Relaxed structures: Y2In

Films of Y2In with (11-20) faces were cut to different thicknesses. Each has the bulk's composition, and bare surfaces. The in-plane lattice was held at the bulk's, and all atoms relaxed.

The (11-20) surface of Y2In (P63/mmc), 5.3 Å film, relaxed in PBEsol (GPAW):
12
Lattice="6.6422 0 0 0 9.2098 0 0 0 15.6592" pbc="T T F"
Y 1.661 1.301 6.203
Y 4.982 7.908 6.203
In 4.982 1.792 6.678
In 1.661 7.418 6.678
Y 0 4.605 6.79
Y 3.321 4.605 6.79
Y 0 0 8.869
Y 3.321 0 8.869
In 1.661 2.813 8.982
In 4.982 6.397 8.982
Y 4.982 3.304 9.456
Y 1.661 5.906 9.456

The (11-20) surface of Y2In (P63/mmc), 8.0 Å film, relaxed in PBEsol (GPAW):
18
Lattice="6.6422 0 0 0 9.2098 0 0 0 18.3183" pbc="T T F"
Y 1.661 1.424 6.373
Y 4.982 7.786 6.373
In 4.982 1.689 6.544
In 1.661 7.521 6.544
Y 0 4.605 6.556
Y 3.321 4.605 6.556
Y 0 0 9.159
Y 3.321 0 9.159
In 1.661 2.945 9.159
Y 4.982 3.205 9.159
Y 1.661 6.005 9.159
In 4.982 6.265 9.159
In 4.982 1.689 11.774
Y 0 4.605 11.763
Y 3.321 4.605 11.763
In 1.661 7.521 11.774
Y 1.661 1.424 11.946
Y 4.982 7.786 11.946

The (11-20) surface of Y2In (P63/mmc), 10.6 Å film, relaxed in PBEsol (GPAW):
24
Lattice="6.6422 0 0 0 9.2098 0 0 0 20.9775" pbc="T T F"
Y 1.661 1.445 6.277
Y 4.982 7.765 6.277
In 4.982 1.716 6.592
Y 0 4.605 6.573
Y 3.321 4.605 6.573
In 1.661 7.494 6.592
Y 0 0 8.922
Y 3.321 0 8.922
In 1.661 2.998 9.033
In 4.982 6.212 9.033
Y 4.982 3.175 9.311
Y 1.661 6.035 9.311
Y 1.661 1.43 11.666
Y 4.982 7.78 11.666
In 4.982 1.607 11.944
In 1.661 7.603 11.944
Y 0 4.605 12.056
Y 3.321 4.605 12.056
Y 0 0 14.405
Y 3.321 0 14.405
In 1.661 2.889 14.386
In 4.982 6.32 14.386
Y 4.982 3.16 14.701
Y 1.661 6.05 14.701
